Relaxed structures: Sb2SeTe2

One point defect at a time was put into a sheet of Sb2SeTe2: Te-on-Se antisite; Sb vacancy (next to 2 Se and 4 Te); Te-on-Sb antisite (next to 2 Se and 4 Te). The perfect cell has 20 atoms. Its lattice was held, and the atoms relaxed.

A sheet of Sb2SeTe2, relaxed in r2SCAN:
20
Lattice="4.2085 -7.2783 0 4.2085 7.2783 0 0 0 20.6173" pbc="T T F"
Te 2.104 1.221 6.542
Te 6.313 1.221 6.542
Se 4.209 -2.424 6.82
Se 4.209 4.854 6.82
Sb 4.209 -4.81 8.254
Sb 2.104 -1.243 8.298
Sb 6.313 -1.243 8.298
Sb 4.209 2.468 8.254
Te 2.104 -3.639 10.309
Te 0 0 10.309
Te 4.209 0 10.309
Te 2.104 3.639 10.309
Sb 2.104 1.243 12.319
Sb 6.313 1.243 12.319
Sb 4.209 -2.468 12.364
Sb 4.209 4.81 12.364
Se 4.209 -4.854 13.797
Se 4.209 2.424 13.797
Te 2.104 -1.221 14.076
Te 6.313 -1.221 14.076

A sheet of Sb2SeTe2, relaxed in PBEsol:
20
Lattice="4.1564 -7.1902 0 4.1564 7.1902 0 0 0 20.6173" pbc="T T F"
Te 2.078 1.202 6.564
Te 6.235 1.202 6.564
Se 4.156 -2.392 6.827
Se 4.156 4.798 6.827
Sb 4.156 -4.756 8.285
Sb 2.078 -1.227 8.312
Sb 6.235 -1.227 8.312
Sb 4.156 2.434 8.285
Te 2.078 -3.595 10.309
Te 0 0 10.309
Te 4.156 0 10.309
Te 2.078 3.595 10.309
Sb 4.156 -2.434 12.332
Sb 2.078 1.227 12.305
Sb 6.235 1.227 12.305
Sb 4.156 4.756 12.332
Se 4.156 -4.798 13.79
Se 4.156 2.392 13.79
Te 2.078 -1.202 14.053
Te 6.235 -1.202 14.053

A neutral Te-on-Se antisite in a sheet of Sb2SeTe2, 20-atom cell, relaxed in r2SCAN:
20
Lattice="4.2085 -7.2783 0 4.2085 7.2783 0 0 0 20.6173" pbc="T T F"
Te 4.209 4.851 6.53
Te 2.102 1.218 6.565
Te 6.315 1.218 6.565
Se 4.209 -2.399 6.816
Sb 2.166 -1.219 8.228
Sb 6.251 -1.219 8.228
Sb 4.209 2.418 8.259
Sb 4.209 -4.854 8.429
Te 0 0.001 10.315
Te 4.209 0.001 10.327
Te 2.114 3.651 10.325
Te 6.303 3.651 10.325
Sb 2.082 1.256 12.279
Sb 6.335 1.256 12.279
Sb 4.209 -2.475 12.383
Sb 4.209 4.782 12.503
Se 4.209 -4.852 13.79
Se 4.209 2.432 13.822
Te 2.109 -1.22 14.104
Te 6.308 -1.22 14.104

A neutral Te-on-Se antisite in a sheet of Sb2SeTe2, 20-atom cell, relaxed in PBEsol:
20
Lattice="4.1564 -7.1902 0 4.1564 7.1902 0 0 0 20.6173" pbc="T T F"
Te 2.077 1.199 6.578
Te 6.236 1.199 6.578
Te 4.156 4.8 6.576
Se 4.156 -2.388 6.838
Sb 4.156 -4.765 8.343
Sb 2.113 -1.21 8.312
Sb 6.199 -1.21 8.312
Sb 4.156 2.395 8.295
Te 4.156 0 10.344
Te 2.084 3.6 10.316
Te 6.229 3.6 10.316
Te 4.156 7.185 10.316
Sb 4.156 -2.438 12.343
Sb 2.071 1.231 12.309
Sb 6.242 1.231 12.309
Sb 4.156 4.751 12.366
Se 4.156 -4.797 13.798
Se 4.156 2.397 13.799
Te 2.077 -1.201 14.062
Te 6.236 -1.201 14.062

A neutral Sb vacancy (next to 2 Se and 4 Te) in a sheet of Sb2SeTe2, 20-atom cell, relaxed in r2SCAN:
19
Lattice="4.2085 -7.2783 0 4.2085 7.2783 0 0 0 20.6173" pbc="T T F"
Te 2.104 1.284 6.467
Se 4.074 -2.581 6.644
Se 4.343 4.698 6.644
Sb 2.104 -1.363 7.891
Te 6.313 0.393 8.058
Sb 4.262 -4.638 8.258
Sb 4.155 2.641 8.258
Te 2.104 -3.541 10.28
Te 6.313 -3.447 10.303
Te 4.256 -0.002 10.262
Te 8.37 -0.002 10.262
Sb 6.313 1.287 12.068
Sb 2.104 1.477 12.06
Sb 4.172 -2.352 12.471
Sb 4.245 4.926 12.471
Se 4.292 -4.856 13.635
Se 4.125 2.422 13.635
Te 6.313 -1.118 14.074
Te 2.104 -1.275 14.186

A neutral Sb vacancy (next to 2 Se and 4 Te) in a sheet of Sb2SeTe2, 20-atom cell, relaxed in PBEsol:
19
Lattice="4.1564 -7.1902 0 4.1564 7.1902 0 0 0 20.6173" pbc="T T F"
Te 2.078 1.305 6.515
Se 4.076 -2.489 6.717
Se 4.237 4.701 6.717
Sb 2.078 -1.307 7.978
Te 6.235 0.23 8.12
Sb 4.211 -4.589 8.293
Sb 4.102 2.602 8.293
Te 0.024 -0.015 10.25
Te 4.132 -0.015 10.25
Te 2.078 -3.485 10.274
Te 6.235 -3.386 10.267
Sb 6.235 1.253 12.072
Sb 2.078 1.371 12.083
Sb 4.12 -2.332 12.386
Sb 4.193 4.858 12.386
Se 4.166 -4.833 13.623
Se 4.147 2.357 13.623
Te 6.235 -1.089 14.017
Te 2.078 -1.107 14.064

A neutral Te-on-Sb antisite (next to 2 Se and 4 Te) in a sheet of Sb2SeTe2, 20-atom cell, spin-polarized, relaxed in r2SCAN:
20
Lattice="4.2085 -7.2783 0 4.2085 7.2783 0 0 0 20.6173" pbc="T T F"
Te 2.104 1.261 6.492
Te 6.313 1.099 6.629
Se 4.064 -2.535 6.729
Se 4.353 4.744 6.729
Sb 2.104 -1.36 8.123
Sb 4.22 -4.77 8.221
Sb 4.197 2.508 8.221
Te 6.313 -1.075 8.513
Te 2.104 -3.629 10.293
Te 6.313 -3.634 10.301
Te 0.068 0.056 10.37
Te 4.14 0.056 10.37
Sb 6.313 1.232 12.278
Sb 4.214 -2.484 12.361
Sb 2.104 1.241 12.426
Sb 4.203 4.794 12.361
Se 4.166 -4.812 13.812
Se 4.251 2.466 13.812
Te 2.104 -1.209 14.063
Te 6.313 -1.226 14.066

A neutral Te-on-Sb antisite (next to 2 Se and 4 Te) in a sheet of Sb2SeTe2, 20-atom cell, spin-polarized, relaxed in PBEsol:
20
Lattice="4.1564 -7.1902 0 4.1564 7.1902 0 0 0 20.6173" pbc="T T F"
Te 2.078 1.219 6.541
Te 6.235 1.131 6.611
Se 4.07 -2.456 6.8
Se 4.243 4.734 6.8
Sb 2.078 -1.279 8.242
Sb 4.161 -4.734 8.266
Sb 4.152 2.456 8.266
Te 6.235 -1.135 8.426
Te 2.078 -3.592 10.301
Te 0.045 0.034 10.329
Te 4.111 0.034 10.329
Te 2.078 3.593 10.288
Sb 4.16 -2.441 12.322
Sb 6.235 1.225 12.29
Sb 4.153 4.749 12.322
Sb 2.078 1.21 12.382
Se 4.122 -4.764 13.786
Se 4.191 2.427 13.786
Te 2.078 -1.208 14.038
Te 6.235 -1.204 14.046
